Cubic PbSrMn2O6 from first principles

This crystal was built from BaSrTi2O6 (I-42m; itself made from SrTiO3 by substitution) by replacing Ba by Pb, then replacing Ti by Zr, then replacing Zr by Mn.

Structure relaxed by PBEsol in the program VASP. Relaxed separately: the machine-learned potential MACE-MPA-0.

Computing times, on virtual CPUs of a shared server
Method | k-points | One run
PBEsol (VASP) | 7×7×7 | 4.3 min on 1 CPU
rSCAN (VASP) | 7×7×7 | 5.3 min on 2 CPUs
MACE-MPA-0 | n/a | under 1 s on 1 CPU
One run is the wall time to compute the 10-atom cell from scratch, at fixed geometry with those k-points, plus any analysis of its bands, orbitals and charges, which differs between methods.

A machine-learned potential finds that this structure, once disturbed, distorts and gains at least 33 meV per atom. PBEsol often misses the gap of magnetic compounds like this one. The formation energy's elemental references include antiferromagnetic fcc Mn. The density of states is a broadened average over interpolated bands, and can be 20% or more from the value at the Fermi level itself. Bulk PbSrMn2O6 was computed with parallel spins. At its relaxed geometry under PBEsol, the lower of two antiparallel starts ends about 105 meV per magnetic atom lower, so the moment, gap and stability given are not the ground state's.

Formation energy (eV/atom): PBEsol gives −1.920
Spin moment per atom (μB): PBEsol gives 0.60
Volume per atom (Å³): PBEsol gives 11.03, MACE-MPA-0 gives 11.88
Bulk modulus (GPa): MACE-MPA-0 gives 121
Density of states at E_F (states/eV per atom): PBEsol gives 0.21

It has no band gap in PBEsol, and the states at the Fermi level are mainly Mn d and O p.

At 0 K, MACE-MPA-0 finds it unstable, with imaginary vibration at the zone centre (down to 153i cm⁻¹).

data_PbSrMn2O6
_symmetry_space_group_name_H-M 'Fm-3m'
_symmetry_Int_Tables_number 225
_cell_length_a 7.613
_cell_length_b 7.613
_cell_length_c 7.613
_cell_angle_alpha 90
_cell_angle_beta 90
_cell_angle_gamma 90
loop_
_atom_site_label
_atom_site_fract_x
_atom_site_fract_y
_atom_site_fract_z
O1 0 0.25 0.25
Mn1 0.25 0.25 0.25
Sr1 0 0 0.5
Pb1 0 0 0